Relaxed structures: Cu3In4Sn

In Cu3In4Sn, every Cu atom was replaced by Pd or Au. Each began in the structure of Cu3In4Sn, and the atoms and the lattice relaxed within its symmetry.

Au3In4Sn (P4mm), held on the lattice of Cu3In4Sn, relaxed in PBE+D3(BJ) (VASP):
{"group": "P4mm", "cell": {"a": 3.104, "c": 16.066}, "sites": [["Au", "1a", 0, 0, 0.2569], ["Au", "1a", 0, 0, 0.4909], ["Au", "1b", 0.5, 0.5, 0.8756], ["In", "1a", 0, 0, 0.759], ["In", "1a", 0, 0, 0.9938], ["In", "1b", 0.5, 0.5, 0.1379], ["In", "1b", 0.5, 0.5, 0.3735], ["Sn", "1b", 0.5, 0.5, 0.6125]]}
